Relaxed structures: NbC

Films of NbC with (10-10) faces were cut to different thicknesses. Each has the bulk's composition, and bare surfaces. The in-plane lattice was held at the bulk's, and all atoms relaxed.

The (10-10) surface of NbC (P63/mmc), 5.4 Å film, relaxed in PBEsol (GPAW):
8
Lattice="3.09 0 0 0 5.2896 0 0 0 17.4651" pbc="T T F"
Nb 0 1.322 6.812
C 1.545 2.675 7.337
C 1.545 5.26 7.337
Nb 0 3.967 8.163
Nb 1.545 1.322 9.302
C 0 0.03 10.128
C 0 2.615 10.128
Nb 1.545 3.967 10.653

The (10-10) surface of NbC (P63/mmc), 8.0 Å film, relaxed in PBEsol (GPAW):
12
Lattice="3.09 0 0 0 5.2896 0 0 0 20.1441" pbc="T T F"
Nb 0 1.322 6.764
C 1.545 2.676 7.343
C 1.545 5.258 7.343
Nb 0 3.967 8.197
Nb 1.545 1.322 9.221
C 0 0 10.072
C 0 2.645 10.072
Nb 1.545 3.967 10.923
Nb 0 1.322 11.947
C 1.545 0.031 12.801
C 1.545 2.613 12.801
Nb 0 3.967 13.38

The (10-10) surface of NbC (P63/mmc), 10.7 Å film, relaxed in PBEsol (GPAW):
16
Lattice="3.09 0 0 0 5.2896 0 0 0 22.8232" pbc="T T F"
Nb 0 1.322 6.763
C 1.545 2.679 7.341
C 1.545 5.256 7.341
Nb 0 3.967 8.213
Nb 1.545 1.322 9.207
C 0 0.002 10.077
C 0 2.643 10.077
Nb 1.545 3.967 10.926
Nb 0 1.322 11.897
C 1.545 2.646 12.746
C 1.545 5.288 12.746
Nb 0 3.967 13.616
Nb 1.545 1.322 14.61
C 0 0.034 15.482
C 0 2.611 15.482
Nb 1.545 3.967 16.06
